Relaxed structures: Ag5Te2Se

In Ag5Te2Se, a fraction x of the Se atoms was replaced by S. Every composition used one cell of 16 atoms with 2 of these sites, and the atoms and the lattice relaxed.

Ag10Te4SeS (C2), relaxed in PBEsol (VASP):
{"group": "C2", "cell": {"a": 4.549, "b": 13.391, "c": 12.741, "beta": 91.4}, "sites": [["Ag", "2a", 0, 0.9667, 0], ["Ag", "2b", 0, 0.0495, 0.5], ["Ag", "4c", 0.1367, 0.6759, 0.3283], ["Ag", "4c", 0.1436, 0.3207, 0.8187], ["Ag", "4c", 0.2384, 0.0355, 0.2056], ["Ag", "4c", 0.2452, 0.4628, 0.3003], ["S", "2b", 0, 0.6173, 0.5], ["Se", "2a", 0, 0.3778, 0], ["Te", "4c", 0.2372, 0.6226, 0.1257], ["Te", "4c", 0.2448, 0.8769, 0.3802]]}

Ag5Te2S (C2/c), relaxed in PBEsol (VASP):
{"group": "C2/c", "cell": {"a": 4.523, "b": 13.423, "c": 12.568, "beta": 90.61}, "sites": [["Ag", "4e", 0, 0.0489, 0.75], ["Ag", "8f", 0.1422, 0.3232, 0.0756], ["Ag", "8f", 0.248, 0.037, 0.4525], ["S", "4e", 0, 0.3814, 0.25], ["Te", "8f", 0.25, 0.3769, 0.8714]]}
